Crystal record: Li2CoCr3O8 (P-1)

The starting structure is Materials Project mp-756414.

VASP relaxed the atoms and the lattice in PBE+U, with PBE PAW potentials (Li_sv, O, Cr_pv, Co), a 520 eV cutoff, Gaussian smearing of 0.05 eV, U = 3.7 eV on Cr d, U = 3.32 eV on Co d and 5×5×5 k-points along the computed cell's own vectors. r2SCAN was run once at that geometry, with no U, from the same starting spins. Its potential for Cr has the 3p shell in the core. The spins are collinear and spin–orbit coupling is left out, so no moment has an orbital part. An atom's moment is the part within a sphere round it, so the atoms' moments needn't add up to the cell's. In a test, such moments on V to Ni lay typically 0.2 to 0.4 μB from measured ordered moments. In a test, a search of spin orders like the one below ended with antiparallel spins for three in four known antiferromagnets, and with parallel ones for seven in eight ferromagnets.

Computing times, on virtual CPUs of a shared server
Method | k-points | Work | Runs | Total CPU time
PBE+U (VASP) | 5×5×5 | 1 cell of 14 atoms, relaxed | 36 | 43 h
r2SCAN (VASP) | 5×5×5 | 1 cell of 14 atoms, fixed geometry | 1 | 2.7 h
A total includes any relaxation, mostly from another method's geometry, and further runs for band edges, spin states, other properties or references, whose cells and meshes can differ.

The relaxed crystal lies within 0.1 Å of the higher symmetry C2/m. In a test of crystals so near a higher symmetry, about one in twenty had stopped over 1 meV per atom short of its minimum. The PBE+U formation energy is against the pure elements, each relaxed by the same method but with no U on Cr or Co. It includes the fitted corrections of Wang et al. (2021) that the Materials Project uses: −0.687 eV for each O, −1.999 eV for each Cr and −1.638 eV for each Co. In a test on known compounds, such values lay typically 0.05 eV per atom from measured enthalpies, and over 0.18 in one case of ten. It doesn't show whether the crystal is stable against other compounds.

The crystal is triclinic (P-1). Its 14-atom cell in fractional coordinates:
a, b, c = 5.751, 5.792, 5.879 Å; α, β, γ = 60.26°, 61°, 61.19°
Li 0.8759 0.8741 0.8739
Li 0.1219 0.1218 0.1272
O 0.7437 0.7449 0.7233
O 0.738 0.736 0.2868
O 0.7394 0.2913 0.7304
O 0.2907 0.7386 0.7229
O 0.7071 0.2574 0.2782
O 0.2584 0.7046 0.2707
O 0.2597 0.2599 0.7143
O 0.2541 0.251 0.2778
Cr 0.9989 0.498 0.5005
Cr 0.4989 0.998 0.5005
Cr 0.4989 0.498 0.0005
Co 0.4989 0.498 0.5005

Spin moments in μB, in the same order of atoms:
PBE+U: 0.00 0.00 −0.06 −0.02 −0.07 −0.06 −0.06 −0.07 −0.02 −0.06 2.17 2.13 2.93 0.08
r2SCAN: 0.00 0.00 −0.06 −0.04 −0.07 −0.07 −0.07 −0.07 −0.04 −0.06 2.36 2.30 2.73 −0.04

Net spin moment of the 14-atom cell: PBE+U gives 7.00 μB, r2SCAN gives 7.00 μB
Formation energy: PBE+U gives −2.076 eV/atom
Volume: PBE+U gives 10.07 Å³ per atom

In PBE+U the state given has parallel spins, and a gap at the computed k-points. Its spins started with sizes of 4 μB on Cr and 0.6 μB on Co. The crystal was first relaxed from a start with parallel spins, and two other patterns of signs were then tried at that geometry. The first state was taken further. The nearest other had antiparallel spins that cancel, and lay 4 meV per atom of Cr above it. So small a difference leaves the true order open. The same was done from high starting moments on Co, which ended 8 meV per atom higher, with up to 1.3 μB on Co. While the symmetry was kept, the lowest of these states had partly filled d levels and no gap. So it was relaxed again with no symmetry, which lets the d orbitals fill otherwise. That lowered it by 25 meV per atom, and gave the structure and values here. The orders weren't compared again. Any distortions of under 0.02 Å were then averaged out. The crystal started in the space group R-3m and ended in P-1. That change may belong to this one state at 0 K, and need not be seen in a sample.